Relaxed structures: TiSi

A uniaxial stress strained TiSi along [010]. Positive strain is tensile. The atoms and the rest of the lattice relaxed, so that the only stress is the imposed one.

TiSi (Pnma), -1% uniaxial strain along [010], relaxed in PBEsol:
{"group": "Pnma", "cell": {"a": 6.482, "b": 3.586, "c": 4.97}, "sites": [["Si", "4c", 0.0443, 0.25, 0.6466], ["Ti", "4c", 0.1761, 0.25, 0.1285]]}

TiSi (Pnma), -0.5% uniaxial strain along [010], relaxed in PBEsol:
{"group": "Pnma", "cell": {"a": 6.467, "b": 3.604, "c": 4.967}, "sites": [["Si", "4c", 0.0442, 0.25, 0.6465], ["Ti", "4c", 0.1761, 0.25, 0.129]]}

TiSi (Pnma), +0.5% uniaxial strain along [010], relaxed in PBEsol:
{"group": "Pnma", "cell": {"a": 6.437, "b": 3.64, "c": 4.961}, "sites": [["Si", "4c", 0.044, 0.25, 0.6463], ["Ti", "4c", 0.1761, 0.25, 0.1298]]}

TiSi (Pnma), +1% uniaxial strain along [010], relaxed in PBEsol:
{"group": "Pnma", "cell": {"a": 6.423, "b": 3.659, "c": 4.958}, "sites": [["Si", "4c", 0.0439, 0.25, 0.6462], ["Ti", "4c", 0.1761, 0.25, 0.1302]]}

TiSi (Pnma), +1% uniaxial strain along [010], other dimensions held, relaxed in PBEsol:
{"group": "Pnma", "cell": {"a": 6.452, "b": 3.659, "c": 4.964}, "sites": [["Si", "4c", 0.0439, 0.25, 0.6463], ["Ti", "4c", 0.1764, 0.25, 0.1302]]}
